Relaxed structures: TaMoN2

In TaMoN2, every Mo atom was replaced by Al, Cr or W. Each began in the structure of TaMoN2, and the atoms and the lattice relaxed within its symmetry.

TaMoN2 (P-3m1), relaxed in PBE (Quantum ESPRESSO):
{"group": "P-3m1", "cell": {"a": 2.894, "c": 5.786}, "sites": [["Mo", "1b", 0, 0, 0.5], ["N", "2d", "1/3", "2/3", 0.2512], ["Ta", "1a", 0, 0, 0]]}

TaAlN2 (P-3m1), relaxed in r2SCAN (VASP):
{"group": "P-3m1", "cell": {"a": 2.882, "c": 5.353}, "sites": [["Al", "1b", 0, 0, 0.5], ["N", "2d", "1/3", "2/3", 0.2837], ["Ta", "1a", 0, 0, 0]]}

TaCrN2 (P-3m1), spin-polarized, relaxed in r2SCAN (VASP) (doubtful):
{"group": "P-3m1", "cell": {"a": 2.955, "c": 5.332}, "sites": [["Cr", "1b", 0, 0, 0.5], ["N", "2d", "1/3", "2/3", 0.2667], ["Ta", "1a", 0, 0, 0]]}

TaWN2 (P-3m1), relaxed in PBE (Quantum ESPRESSO):
{"group": "P-3m1", "cell": {"a": 2.883, "c": 5.849}, "sites": [["N", "2d", "1/3", "2/3", 0.2539], ["Ta", "1a", 0, 0, 0], ["W", "1b", 0, 0, 0.5]]}

TaWN2 (P-3m1), relaxed in r2SCAN (VASP):
{"group": "P-3m1", "cell": {"a": 2.869, "c": 5.832}, "sites": [["N", "2d", "1/3", "2/3", 0.254], ["Ta", "1a", 0, 0, 0], ["W", "1b", 0, 0, 0.5]]}

TaCrN2 (P-3m1), held on the lattice of TaMoN2, spin-polarized, relaxed in PBE (Quantum ESPRESSO):
{"group": "P-3m1", "cell": {"a": 2.894, "c": 5.786}, "sites": [["Cr", "1b", 0, 0, 0.5], ["N", "2d", "1/3", "2/3", 0.2686], ["Ta", "1a", 0, 0, 0]]}

TaCrN2 (P-3m1), held on the lattice of TaMoN2, spin-polarized, relaxed in r2SCAN (VASP) (doubtful):
{"group": "P-3m1", "cell": {"a": 2.885, "c": 5.773}, "sites": [["Cr", "1b", 0, 0, 0.5], ["N", "2d", "1/3", "2/3", 0.2685], ["Ta", "1a", 0, 0, 0]]}
